Crystal record: AuSn2Sb3 (Cc)

AuSn2Sb3 was modelled from CuSn2Sb3 (Cc) by replacing Cu by Au.

The geometry is from r2SCAN (VASP, 500 eV cutoff) under symmetry constraints. Single-point runs followed with the hybrid HSE06 (VASP). Values from PBEsol (VASP) and the machine-learned potential PET-OMat-S follow a separate relaxation.

Computing times, on virtual CPUs of a shared AMD EPYC server
Method | k-points | One run
r2SCAN (VASP) | 5×5×5 | not given
r2SCAN (GPAW) | 5×5×5 | 16 min on 8 CPUs
PBEsol (VASP) | 5×5×5 | not given
HLE17 (VASP) | 5×5×5 | not given
HSE06 (VASP) | 6×6×6 | not given
PET-OMat-S | n/a | under 1 s on 1 CPU
One run is the wall time to compute the 12-atom cell from scratch, at fixed geometry with those k-points, plus any analysis of its bands, orbitals and charges, which differs between methods. HSE06 (VASP) takes its exact exchange from every second k-point along each axis.

HSE06 tends to make a metal's bands too wide and its moments too large, so a GGA is often nearer to measurement. The density of states is a broadened average over interpolated bands, and can be 20% or more from the value at the Fermi level itself.

The crystal is monoclinic (Cc). Its primitive cell in POSCAR format:
AuSn2Sb3
1.0
3.9594 -6.8734 0.0134
3.9594 6.8734 0.0134
-2.6722 0 7.4464
Au Sn Sb
2 4 6
Direct
0.916 0.0839 0.9997
0.0839 0.916 0.4997
0.7463 0.2418 0.4865
0.2418 0.7463 0.9865
0.5577 0.3958 0.9856
0.3958 0.5577 0.4856
0.555 0.7204 0.871
0.7204 0.555 0.371
0.3525 0.8646 0.3734
0.8646 0.3525 0.8734
0.1695 0.0242 0.8544
0.0242 0.1695 0.3544

Property | Method and value
Formation energy (eV/atom) | r2SCAN gives −0.012, PBEsol gives 0.033, PET-OMat-S gives −0.005
Volume per atom (Å³) | r2SCAN gives 33.82, PBEsol gives 33.30, PET-OMat-S gives 35.22
Bulk modulus (GPa) | PET-OMat-S gives 40
Density of states within 0.4 eV of E_F (states/eV per atom) | r2SCAN gives 0.16, HSE06 gives 0.11, PBEsol gives 0.20

It has no band gap in r2SCAN. It has none in HSE06 either.

At 0 K, PET-OMat-S finds no imaginary vibration at the zone centre.